WMo2Pt (P42/mmc)

WMo2Pt was modelled from TiMo2Pt (P42/mmc; itself made from Mo3Pt by substitution) by replacing Ti by W.

We optimised the atoms and lattice with plane-wave r2SCAN in our DFT code, keeping the symmetry. We then ran the hybrid HSE06 (our DFT code) on the result. For comparison we relaxed it with PBEsol (our DFT code) and the machine-learned potential MACE-MPA-0.

Computing times, on virtual CPUs of a shared AMD EPYC server
Method | k-points | One run
r2SCAN (our DFT code) | 7×7×7 | 42 s on 1 CPU
r2SCAN (GPAW) | 7×7×7 | not given
PBEsol (our DFT code) | 7×7×7 | 33 s on 1 CPU
SCAN+rVV10 (VASP) | 7×7×7 | not given
r2SCAN+D3(BJ)-ATM+SOC (our DFT code) | 7×7×7 | 77 s on 4 CPUs
HSE06 (our DFT code) | 6×6×6 | 48 s on 4 CPUs
sX-LDA (VASP) | 6×6×6 | not given
MACE-MPA-0 | n/a | under 1 s on 1 CPU
PBEsol+DMFT (w2dynamics) | 8×8×8 | not given
One run is the wall time to compute the 8-atom cell from scratch, at fixed geometry with those k-points, plus any analysis of its bands, orbitals and charges, which differs between methods. sX-LDA (VASP) takes its exact exchange from every second k-point along each axis. DMFT's k-points and times are for primitive cells, which can have fewer atoms, and one run covers its bands and all the iterations of its loop.

HSE06 tends to make a metal's bands too wide and its moments too large, so a GGA is often nearer to measurement. The density of states is a broadened average over interpolated bands, and can be 20% or more from the value at the Fermi level itself.

Property | r2SCAN | HSE06 | PBEsol | MACE-MPA-0
Formation energy (eV/atom) | −0.068 | n/a | −0.097 | −0.120
Volume per atom (Å³) | 15.55 | n/a | 15.31 | 15.67
Bulk modulus (GPa) | n/a | n/a | 301 | 333
Density of states at E_F (states/eV per atom) | 0.89 | 0.70 | 0.92 | n/a
Shear modulus (GPa) | n/a | n/a | 103 | 88
Debye temperature from elasticity (K) | n/a | n/a | 348 | 324
Highest phonon at Γ (cm⁻¹) | n/a | n/a | 269 | 169

It has no band gap in r2SCAN, and the states at the Fermi level are mainly Mo d and W d. It has none in HSE06 or sX-LDA either. The force field EAM disagrees on the highest TO phonon at Γ, giving 342 cm⁻¹. Dynamical mean-field theory (PBEsol+DMFT in w2dynamics; U = 3.2 eV and J = 0.53 eV on Mo d) describes the paramagnet at 600 K. Such results depend on U and J. The paramagnet is a Fermi liquid. It has a mass enhancement of 1.1 and no large unscreened d moment.

At 0 K, PBEsol finds an imaginary vibration in a supercell of 64 atoms, which may only come from too few k-points.

{"space_group": "P42/mmc (No. 131)", "abc_angstrom": [4.972, 4.972, 5.031], "angles": [90, 90, 90], "sites": [["W", "2e", 0, 0, 0.25], ["Mo", "4k", 0.5, 0.249, 0], ["Pt", "2c", 0, 0.5, 0]]}